Crystal record: NiPd3Pt2Si3 (Amm2)

This crystal was derived from Pd4Ge2Si3 (Amm2; itself made from Pd2Si by substitution) by replacing Ge by Pt, then replacing 25% of the Pd by Ni in an ordered pattern.

Structure relaxed by PBE in the program VASP. Relaxed separately: the machine-learned potential SevenNet-l3i5.

Computing times, on virtual CPUs of a shared server
Method | k-points | One run
PBE (VASP) | 10×6×6 | 3.3 min on 2 CPUs
r2SCAN (VASP) | 10×6×6 | 3.1 min on 16 CPUs
SevenNet-l3i5 | n/a | 1.1 s on 1 CPU
One run is the wall time to compute the 9-atom cell from scratch, at fixed geometry with those k-points, plus any analysis of its bands, orbitals and charges, which differs between methods.

The density of states is a broadened average over interpolated bands, and can be 20% or more from the value at the Fermi level itself. The properties listed below are for a state with no moment on Ni.

The crystal is orthorhombic (Amm2). Its primitive cell in JSON:
{"lattice_angstrom": [[3.6126, 0.0, 0.0], [0.0, 5.5714, 3.1548], [0.0, -5.5714, 3.1548]], "species": ["Si", "Si", "Si", "Pt", "Pt", "Ni", "Pd", "Pd", "Pd"], "fractional": [[0.0, 0.6524, 0.3296], [0.0, 0.3296, 0.6524], [0.5, 0.0028, 0.0028], [0.0, 0.0004, 0.7336], [0.0, 0.7336, 0.0004], [0.0, 0.2545, 0.2545], [0.5, 0.5888, 0.5888], [0.5, 0.0338, 0.4041], [0.5, 0.4041, 0.0338]]}

Property | Method and value
Formation energy (eV/atom) | PBE gives −0.691, SevenNet-l3i5 gives −0.706
Volume per atom (Å³) | PBE gives 14.11, SevenNet-l3i5 gives 14.10
Bulk modulus (GPa) | SevenNet-l3i5 gives 191
Density of states within 0.4 eV of E_F (states/eV per atom) | PBE gives 0.22

It has no band gap in PBE.

At 0 K, SevenNet-l3i5 finds no imaginary vibration in a supercell of 72 atoms. Its PBE energy of mixing from Pd4Pt2Si3 and Ni4Pt2Si3 in the Amm2 structure is −19 meV/atom.